Relaxed structures from a DFT study of In2O3 (Ia-3) with Sc on 6.25% of the In sites (1.9×10²¹ cm⁻³); periodic array of neutral dopants, site beside 6 O, at the undoped r2SCAN lattice

They can include metastable forms, forms that only their symmetry keeps from distorting, and reference structures, such as a clean host or a free molecule. Many lattices were held, and may come from another functional.

A doped cell (In15ScO24), relaxed in r2SCAN on the undoped crystal's lattice:
{"group": "C2", "cell": {"a": 14.364, "b": 10.157, "c": 10.157, "beta": 135.0}, "sites": [["In", "2a", 0, 0.4666, 0], ["In", "2b", 0, 0.0341, 0.5], ["In", "2b", 0, 0.5337, 0.5], ["In", "4c", 0.0329, 0.7503, 0.2827], ["In", "4c", 0.0342, 0.2494, 0.7849], ["In", "4c", 0.2491, 0.2493, 0.2495], ["In", "4c", 0.2492, 0, 0.5321], ["In", "4c", 0.2493, 0.9994, 0.0338], ["In", "4c", 0.2494, 0.7506, 0.2492], ["O", "4c", 0.1072, 0.1159, 0.0146], ["O", "4c", 0.11, 0.882, 0.514], ["O", "4c", 0.1101, 0.6184, 0.2058], ["O", "4c", 0.1101, 0.3819, 0.7055], ["O", "4c", 0.1167, 0.8467, 0.9778], ["O", "4c", 0.118, 0.3459, 0.2588], ["O", "4c", 0.1181, 0.1552, 0.4782], ["O", "4c", 0.1188, 0.6545, 0.7588], ["O", "4c", 0.1506, 0.8936, 0.2799], ["O", "4c", 0.1542, 0.61, 0.5218], ["O", "4c", 0.1547, 0.3898, 0.0226], ["O", "4c", 0.1547, 0.1099, 0.7876], ["Sc", "2a", 0, 0.9659, 0]]}

A doped cell (In15ScO24), relaxed in r2SCAN on the undoped crystal's lattice:
{"group": "R-3", "cell": {"a": 14.364, "c": 8.796}, "sites": [["In", "9e", 0, 0.5, 0], ["In", "18f", 0.0118, 0.7737, 0.0222], ["In", "18f", 0.0721, 0.1779, 0.6448], ["O", "18f", 0.0003, 0.2724, 0.7362], ["O", "18f", 0.0104, 0.4827, 0.7541], ["O", "18f", 0.0637, 0.1646, 0.3924], ["O", "18f", 0.0715, 0.9209, 0.8821], ["Sc", "3a", 0, 0, 0]]}
